Relaxed structures: Hf2V2CN3

Films of Hf2V2CN3 with (010) faces were cut to different thicknesses. Each has the bulk's composition, and bare surfaces. Indices refer to the conventional cell of the ordered crystal (C2/m). The in-plane lattice was held at the bulk's, and all atoms relaxed.

The (010) surface of Hf2V2CN3 (C2/m), 4.6 Å film, relaxed in PBEsol:
24
Lattice="5.2681 0.0003 0 -1.6182 10.0834 0 0 0 16.0728" pbc="T T F"
C -0.809 5.042 6.431
Hf 4.351 1.222 6.512
Hf -0.701 8.862 6.512
N 2.634 0 6.594
N 1.096 2.461 6.605
N 2.554 7.622 6.605
V 2.791 3.779 6.826
V 0.858 6.305 6.826
C 0 0 8.036
V 1.816 1.418 8.036
N 3.597 2.438 8.036
Hf 0.108 3.762 8.036
N 1.825 5.042 8.036
Hf 3.542 6.322 8.036
N 0.053 7.645 8.036
V 1.834 8.665 8.036
V 2.791 3.779 9.247
V 0.858 6.305 9.247
N 2.634 0 9.479
N 1.096 2.461 9.468
N 2.554 7.622 9.468
Hf 4.351 1.222 9.561
C -0.809 5.042 9.642
Hf -0.701 8.862 9.561

The (010) surface of Hf2V2CN3 (C2/m), 6.1 Å film, relaxed in PBEsol:
32
Lattice="5.2681 0.0003 0 -1.6182 10.0834 0 0 0 17.6092" pbc="T T F"
C -0.809 5.042 6.432
Hf 4.325 1.255 6.561
N 1.163 2.493 6.622
N 2.487 7.591 6.622
Hf -0.676 8.829 6.561
N 2.634 0 6.651
V 2.719 3.769 6.849
V 0.931 6.314 6.849
C 0 0 7.94
Hf 0.099 3.779 7.932
Hf 3.551 6.305 7.932
N 3.537 2.475 8.022
N 1.825 5.042 7.976
N 0.113 7.608 8.022
V 1.784 1.27 8.083
V 1.866 8.813 8.083
V 2.675 3.772 9.526
V 0.975 6.312 9.526
N 2.634 0 9.633
N 0.922 2.566 9.587
N 2.728 7.517 9.587
Hf 4.36 1.263 9.678
C -0.809 5.042 9.669
Hf -0.71 8.82 9.678
V 1.74 1.273 10.76
V 1.91 8.811 10.76
N 3.296 2.549 10.987
Hf 0.133 3.787 11.048
N 1.825 5.042 10.959
Hf 3.516 6.297 11.048
N 0.354 7.534 10.987
C 0 0 11.177

The (010) surface of Hf2V2CN3 (C2/m), 7.7 Å film, relaxed in PBEsol:
40
Lattice="5.2681 0.0003 0 -1.6182 10.0834 0 0 0 19.1456" pbc="T T F"
Hf 4.376 1.279 6.495
C -0.809 5.042 6.468
Hf -0.726 8.804 6.495
N 2.634 0 6.639
N 1.087 2.461 6.58
N 2.563 7.623 6.58
V 2.776 3.787 6.846
V 0.874 6.296 6.846
C 0 0 7.947
V 1.681 1.23 7.866
V 1.969 8.853 7.866
N 3.512 2.52 8.025
Hf 0.125 3.765 7.974
N 1.825 5.042 8.015
Hf 3.524 6.318 7.974
N 0.138 7.563 8.025
N 2.634 0 9.573
Hf 4.335 1.232 9.573
N 1.046 2.455 9.573
V 2.805 3.862 9.573
C -0.809 5.042 9.573
V 0.845 6.222 9.573
N 2.604 7.629 9.573
Hf -0.685 8.851 9.573
N 3.512 2.52 11.12
N 1.825 5.042 11.131
N 0.138 7.563 11.12
C 0 0 11.198
Hf 0.125 3.765 11.172
Hf 3.524 6.318 11.172
V 1.681 1.23 11.279
V 1.969 8.853 11.279
V 2.776 3.787 12.3
V 0.874 6.296 12.3
N 2.634 0 12.507
N 1.087 2.461 12.565
N 2.563 7.623 12.565
Hf 4.376 1.279 12.651
C -0.809 5.042 12.677
Hf -0.726 8.804 12.651
